Relaxed structures: AgIn2

The amount of Al in AgIn2 was varied, by putting it in place of one In atom in cells of 24 and 6 atoms. In each cell the atoms and the lattice relaxed.

AgIn2 (I4/mcm), relaxed in SG4 (VASP):
{"group": "I4/mcm", "cell": {"a": 6.796, "c": 5.641}, "sites": [["Ag", "4a", 0, 0, 0.25], ["In", "8h", 0.1554, 0.3446, 0.5]]}

Al substituting for In in AgIn2 (I4/mcm), 6.25% Al, relaxed in r2SCAN (VASP):
{"group": "Imm2", "cell": {"a": 9.582, "b": 11.541, "c": 9.637}, "sites": [["Ag", "8e", 0.2418, 0.3767, 0.2441], ["Ag", "8e", 0.2453, 0.3754, 0.75], ["Al", "2b", 0, 0.5, 0.1807], ["In", "2a", 0, 0, 0.1543], ["In", "2a", 0, 0, 0.8375], ["In", "2b", 0, 0.5, 0.8768], ["In", "4c", 0.1556, 0.5, 0.4999], ["In", "4c", 0.1577, 0, 0.4977], ["In", "4d", 0, 0.2473, 0.6548], ["In", "4d", 0, 0.2505, 0.34], ["In", "8e", 0.1573, 0.246, 0.9973]]}

Al substituting for In in AgIn2 (I4/mcm), 6.25% Al, relaxed in PBEsol (VASP):
{"group": "Imm2", "cell": {"a": 9.508, "b": 11.365, "c": 9.564}, "sites": [["Ag", "8e", 0.2419, 0.3764, 0.2454], ["Ag", "8e", 0.2471, 0.3753, 0.7499], ["Al", "2b", 0, 0.5, 0.1716], ["In", "2a", 0, 0, 0.1542], ["In", "2a", 0, 0, 0.8386], ["In", "2b", 0, 0.5, 0.8683], ["In", "4c", 0.1555, 0.5, 0.5001], ["In", "4c", 0.1573, 0, 0.4987], ["In", "4d", 0, 0.2487, 0.6559], ["In", "4d", 0, 0.25, 0.3423], ["In", "8e", 0.1567, 0.2475, 0.9979]]}

Al substituting for In in AgIn2 (I4/mcm), 6.25% Al, relaxed in SG4 (VASP):
{"group": "Imm2", "cell": {"a": 9.511, "b": 11.307, "c": 9.569}, "sites": [["Ag", "8e", 0.2426, 0.3765, 0.2457], ["Ag", "8e", 0.2473, 0.3751, 0.7499], ["Al", "2b", 0, 0.5, 0.1703], ["In", "2a", 0, 0, 0.1545], ["In", "2a", 0, 0, 0.8393], ["In", "2b", 0, 0.5, 0.8675], ["In", "4c", 0.1555, 0.5, 0.5], ["In", "4c", 0.1572, 0, 0.4986], ["In", "4d", 0, 0.2488, 0.6559], ["In", "4d", 0, 0.2503, 0.3422], ["In", "8e", 0.1565, 0.2478, 0.9982]]}

Al substituting for In in AgIn2 (I4/mcm), 25% Al, relaxed in r2SCAN (VASP):
6
Lattice="-3.2683 3.2683 2.8223 3.2683 -3.2683 2.8223 3.4515 3.4515 -2.8223" pbc="T T T"
Ag 3.394 3.394 -1.411
In 2.296 1.103 0
Al 1.215 4.484 0
Ag 3.394 3.394 1.411
In 2.403 -0.866 2.822
In 1.103 2.296 2.822

Al substituting for In in AgIn2 (I4/mcm), 25% Al, relaxed in PBEsol (VASP):
6
Lattice="-3.2681 3.2681 2.7855 3.2681 -3.2681 2.7855 3.405 3.405 -2.7855" pbc="T T T"
Ag 3.354 3.354 -1.393
In 2.286 1.073 0
Al 1.179 4.447 0
Ag 3.354 3.354 1.393
In 2.375 -0.893 2.786
In 1.073 2.286 2.786

Al substituting for In in AgIn2 (I4/mcm), 25% Al, relaxed in SG4 (VASP):
6
Lattice="-3.2706 3.2706 2.7713 3.2706 -3.2706 2.7713 3.4059 3.4059 -2.7713" pbc="T T T"
Ag 3.358 3.358 -1.386
In 2.288 1.075 0
Al 1.176 4.446 0
Ag 3.358 3.358 1.386
In 2.37 -0.901 2.771
In 1.075 2.288 2.771
